AgAlHBr3 (P1)

AgAlHBr3 was modelled from CuGaClBr3 (P1) by replacing Cu by Ag, then replacing Ga by Al, then replacing Cl by H.

Method
The geometry is from r2SCAN (VASP, 520 eV cutoff). Values from the hybrid HSE06 (VASP) and PBEsol (GPAW) follow a separate relaxation.

Computing times, on virtual CPUs of a shared AMD EPYC server
Method | k-points | One run
r2SCAN (VASP) | 5×5×5 | not given
PBEsol (GPAW) | 5×5×5 | 2.7 min on 2 CPUs
SCAN+rVV10 (VASP) | 5×5×5 | not given
MS2 (VASP) | 5×5×5 | not given
HSE06 (VASP) | 3×3×3 | not given
DD-r2SCANH (VASP) | 3×3×3 | not given
One run is the wall time to compute the 6-atom cell from scratch, at fixed geometry with those k-points, plus any analysis of its bands, orbitals and charges, which differs between methods. One run of DD-r2SCANH (VASP) leaves out the run for its permittivity. Semilocal runs correct the energies, forces and stresses of HSE06 (VASP) for a coarse k-mesh, and a single run's time leaves them out.

The formation energy's elemental references include the Br2 molecule. The HSE06 k-mesh is coarse, which can put its gap about 0.05 eV off.

Properties
Band gap (eV): r2SCAN gives 4.34, HSE06 gives 5.18, PBEsol gives 3.68
Formation energy (eV/atom): r2SCAN gives −0.834, HSE06 gives −0.803, PBEsol gives −0.707
Volume per atom (Å³): r2SCAN gives 29.37, HSE06 gives 32.38, PBEsol gives 28.20
Harmonic-mean electron mass (m_e): r2SCAN gives 1.203, HSE06 gives 1.318, PBEsol gives 0.932
Harmonic-mean hole mass (m_e): r2SCAN gives 1.60, PBEsol gives 1.33

In r2SCAN the gap is indirect; the valence edge is mainly Br p and Ag d. Local-orbital PBEsol in the program SIESTA disagrees on the volume per atom, giving 25.35 Å³. The hybrid DD-r2SCANH in the program VASP disagrees on the band gap, giving 6.66 eV.

Stability
At 0 K, the machine-learned potential PET-MAD-S 1.6 finds no imaginary vibration in a supercell of 48 atoms.

Structure
The crystal is triclinic (P1). Its primitive cell in extended XYZ format, in Å:
6
Lattice="-5.7345 -0.0049 -0.0588 -0.0137 6.3316 0.1101 2.7028 -3.2715 -4.8824" pbc="T T T"
H -4.113 5.39 -1.145
Ag -5.438 -0.159 -0.396
Al -3.154 -0.057 -2.286
Br -1.783 -1.589 -3.347
Br -1.775 1.416 -1.142
Br 1.32 1.203 -3.717